Computed properties of CuAlI4 (C2/m)

The starting structure is that of NiI2 (R-3m), with Ni replaced by equal parts of Cu and Al in one ordered arrangement.

GPAW relaxed the cell in PBE+D3(BJ), with GPAW's PBE PAW data sets, plane waves to 550 eV, Gaussian smearing of 0.02 eV, D3(BJ) dispersion. That geometry also served for the hybrid HSE06 (VASP). A copy was also relaxed with the machine-learned potential PET-OMAD-S+D3(BJ).

Computing times, on virtual CPUs of a shared server
Method | k-points | One run
PBE+D3(BJ) (GPAW) | 7×7×4 | 3.6 min on 2 CPUs
HSE06 (VASP) | 4×4×2 | not given
PET-OMAD-S+D3(BJ) | n/a | under 1 s on 1 CPU
One run is the wall time to compute the 6-atom cell from scratch, at fixed geometry with those k-points, plus any analysis of its bands, orbitals and charges, which differs between methods.

Spin-orbit coupling is left out of the properties listed below, though the crystal holds I. The formation energy's elemental references include the I2 molecule.

Band gap (eV): PBE+D3(BJ) gives 0.43, HSE06 gives 1.44
Formation energy (eV/atom): PBE+D3(BJ) gives −0.678, PET-OMAD-S+D3(BJ) gives −0.723
Volume per atom (Å³): PBE+D3(BJ) gives 30.55, PET-OMAD-S+D3(BJ) gives 27.50
Bulk modulus (GPa): PET-OMAD-S+D3(BJ) gives 36

In PBE+D3(BJ) the gap is indirect; the valence edge is mainly Cu d and I p; the conduction edge is mainly Al s and I p.

At 0 K, PBE+D3(BJ) finds no imaginary vibration at the zone centre.

data_CuAlI4
_symmetry_space_group_name_H-M 'C2/m'
_symmetry_Int_Tables_number 12
_cell_length_a 13.493
_cell_length_b 3.989
_cell_length_c 6.921
_cell_angle_alpha 90
_cell_angle_beta 100.22
_cell_angle_gamma 90
loop_
_atom_site_label
_atom_site_fract_x
_atom_site_fract_y
_atom_site_fract_z
Al1 0 0 0
Cu1 0 0.5 0.5
I1 0.377 0 0.1181
I2 0.117 0 0.362